Relaxed structures: GeSb2Te4

One point defect at a time was put into GeSb2Te4: Ge vacancy; Te vacancy (next to 3 Sb and 3 Te). The perfect cell has 28 atoms. Its lattice was held, and the atoms relaxed.

A neutral Ge vacancy in GeSb2Te4 (R-3m), 28-atom cell, relaxed in PBEsol:
{"group": "R-3m", "cell": {"a": 8.492, "c": 38.778}, "sites": [["Ge", "9e", 0, 0.5, 0], ["Sb", "6c", 0, 0, 0.1459], ["Sb", "18h", 0.0092, 0.5046, 0.139], ["Te", "6c", 0, 0, 0.2913], ["Te", "6c", 0, 0, 0.4199], ["Te", "18h", 0.0028, 0.5014, 0.5693], ["Te", "18h", 0.0047, 0.5024, 0.7058]]}

A neutral Te vacancy (next to 3 Sb and 3 Te) in GeSb2Te4 (R-3m), 28-atom cell, relaxed in PBEsol:
{"group": "R3m", "cell": {"a": 8.492, "c": 38.778}, "sites": [["Ge", "3a", 0, 0, 0.5058], ["Ge", "9b", 0.0022, 0.5011, 0.4999], ["Sb", "3a", 0, 0, 0.3464], ["Sb", "3a", 0, 0, 0.6424], ["Sb", "9b", 0.0158, 0.5079, 0.6385], ["Sb", "9b", 0.1674, 0.3349, 0.6932], ["Te", "3a", 0, 0, 0.0739], ["Te", "3a", 0, 0, 0.2091], ["Te", "3a", 0, 0, 0.7925], ["Te", "9b", 0.0006, 0.5003, 0.9301], ["Te", "9b", 0.0056, 0.5028, 0.0684], ["Te", "9b", 0.168, 0.336, 0.1267], ["Te", "9b", 0.1717, 0.3435, 0.5432]]}
